Relaxed structures: Li4SnCO6

In Li4SnCO6 at 16 GPa, every Sn atom was replaced by Zr or Hf. Each began in the structure of Li4SnCO6, and the atoms and the lattice relaxed at 16 GPa within its symmetry.

Li4SnCO6 (C2), at 16 GPa, relaxed in r2SCAN:
{"group": "C2", "cell": {"a": 9.136, "b": 5.253, "c": 5.352, "beta": 123.63}, "sites": [["C", "2b", 0, 0.092, 0.5], ["Li", "4c", 0.1408, 0.5616, 0.8127], ["Li", "4c", 0.183, 0.4231, 0.336], ["O", "2a", 0, 0.5705, 0], ["O", "2b", 0, 0.3278, 0.5], ["O", "4c", 0.1135, 0.9625, 0.739], ["O", "4c", 0.2088, 0.0891, 0.3163], ["Sn", "2a", 0, 0.9371, 0]]}

Li4HfCO6 (C2), at 16 GPa, relaxed in r2SCAN:
{"group": "C2", "cell": {"a": 9.033, "b": 5.37, "c": 5.334, "beta": 124.06}, "sites": [["C", "2b", 0, 0.0909, 0.5], ["Hf", "2a", 0, 0.933, 0], ["Li", "4c", 0.1387, 0.561, 0.8077], ["Li", "4c", 0.181, 0.4208, 0.3354], ["O", "2a", 0, 0.5742, 0], ["O", "2b", 0, 0.322, 0.5], ["O", "4c", 0.1132, 0.9639, 0.7426], ["O", "4c", 0.2094, 0.0942, 0.3203]]}
